Relaxed structures: MoP

A uniaxial stress strained MoP along [0001]. Positive strain is tensile. The atoms and the rest of the lattice relaxed, so that the only stress is the imposed one.

MoP (P-6m2), relaxed in AM05 (VASP):
{"group": "P-6m2", "cell": {"a": 3.198, "c": 3.17}, "sites": [["Mo", "1e", "2/3", "1/3", 0], ["P", "1b", 0, 0, 0.5]]}

MoP (P-6m2), relaxed in PW91 (SIESTA):
{"group": "P-6m2", "cell": {"a": 3.254, "c": 3.207}, "sites": [["Mo", "1e", "2/3", "1/3", 0], ["P", "1b", 0, 0, 0.5]]}

MoP (P-6m2), -0.8% uniaxial strain along [0001], relaxed in PBEsol (our DFT code):
{"group": "P-6m2", "cell": {"a": 3.215, "c": 3.147}, "sites": [["Mo", "1e", "2/3", "1/3", 0], ["P", "1b", 0, 0, 0.5]]}

MoP (P-6m2), -0.8% uniaxial strain along [0001], relaxed in AM05 (VASP):
{"group": "P-6m2", "cell": {"a": 3.206, "c": 3.144}, "sites": [["Mo", "1e", "2/3", "1/3", 0], ["P", "1b", 0, 0, 0.5]]}

MoP (P-6m2), -0.8% uniaxial strain along [0001], relaxed in r2SCAN (our DFT code):
{"group": "P-6m2", "cell": {"a": 3.243, "c": 3.156}, "sites": [["Mo", "1e", "2/3", "1/3", 0], ["P", "1b", 0, 0, 0.5]]}

MoP (P-6m2), -0.8% uniaxial strain along [0001], relaxed in PW91 (SIESTA):
{"group": "P-6m2", "cell": {"a": 3.263, "c": 3.181}, "sites": [["Mo", "1e", "2/3", "1/3", 0], ["P", "1b", 0, 0, 0.5]]}

MoP (P-6m2), +0.8% uniaxial strain along [0001], relaxed in PBEsol (our DFT code):
{"group": "P-6m2", "cell": {"a": 3.198, "c": 3.198}, "sites": [["Mo", "1e", "2/3", "1/3", 0], ["P", "1b", 0, 0, 0.5]]}

MoP (P-6m2), +0.8% uniaxial strain along [0001], relaxed in AM05 (VASP):
{"group": "P-6m2", "cell": {"a": 3.189, "c": 3.195}, "sites": [["Mo", "1e", "2/3", "1/3", 0], ["P", "1b", 0, 0, 0.5]]}

MoP (P-6m2), +0.8% uniaxial strain along [0001], relaxed in r2SCAN (our DFT code):
{"group": "P-6m2", "cell": {"a": 3.227, "c": 3.207}, "sites": [["Mo", "1e", "2/3", "1/3", 0], ["P", "1b", 0, 0, 0.5]]}

MoP (P-6m2), +0.8% uniaxial strain along [0001], relaxed in PW91 (SIESTA):
{"group": "P-6m2", "cell": {"a": 3.246, "c": 3.233}, "sites": [["Mo", "1e", "2/3", "1/3", 0], ["P", "1b", 0, 0, 0.5]]}

MoP (P-6m2), +1.6% uniaxial strain along [0001], relaxed in PBEsol (our DFT code):
{"group": "P-6m2", "cell": {"a": 3.19, "c": 3.223}, "sites": [["Mo", "1e", "2/3", "1/3", 0], ["P", "1b", 0, 0, 0.5]]}

MoP (P-6m2), +1.6% uniaxial strain along [0001], relaxed in AM05 (VASP):
{"group": "P-6m2", "cell": {"a": 3.181, "c": 3.22}, "sites": [["Mo", "1e", "2/3", "1/3", 0], ["P", "1b", 0, 0, 0.5]]}

MoP (P-6m2), +1.6% uniaxial strain along [0001], relaxed in r2SCAN (our DFT code):
{"group": "P-6m2", "cell": {"a": 3.22, "c": 3.232}, "sites": [["Mo", "1e", "2/3", "1/3", 0], ["P", "1b", 0, 0, 0.5]]}

MoP (P-6m2), +1.6% uniaxial strain along [0001], relaxed in PW91 (SIESTA):
{"group": "P-6m2", "cell": {"a": 3.238, "c": 3.258}, "sites": [["Mo", "1e", "2/3", "1/3", 0], ["P", "1b", 0, 0, 0.5]]}

MoP (P-6m2), +1.6% uniaxial strain along [0001], other dimensions held, relaxed in PBEsol (our DFT code):
{"group": "P-6m2", "cell": {"a": 3.207, "c": 3.223}, "sites": [["Mo", "1e", "2/3", "1/3", 0], ["P", "1b", 0, 0, 0.5]]}

MoP (P-6m2), +1.6% uniaxial strain along [0001], other dimensions held, relaxed in AM05 (VASP):
{"group": "P-6m2", "cell": {"a": 3.198, "c": 3.22}, "sites": [["Mo", "1e", "2/3", "1/3", 0], ["P", "1b", 0, 0, 0.5]]}

MoP (P-6m2), +1.6% uniaxial strain along [0001], other dimensions held, relaxed in r2SCAN (our DFT code):
{"group": "P-6m2", "cell": {"a": 3.235, "c": 3.232}, "sites": [["Mo", "1e", "2/3", "1/3", 0], ["P", "1b", 0, 0, 0.5]]}

MoP (P-6m2), +1.6% uniaxial strain along [0001], other dimensions held, relaxed in PW91 (SIESTA):
{"group": "P-6m2", "cell": {"a": 3.254, "c": 3.258}, "sites": [["Mo", "1e", "2/3", "1/3", 0], ["P", "1b", 0, 0, 0.5]]}
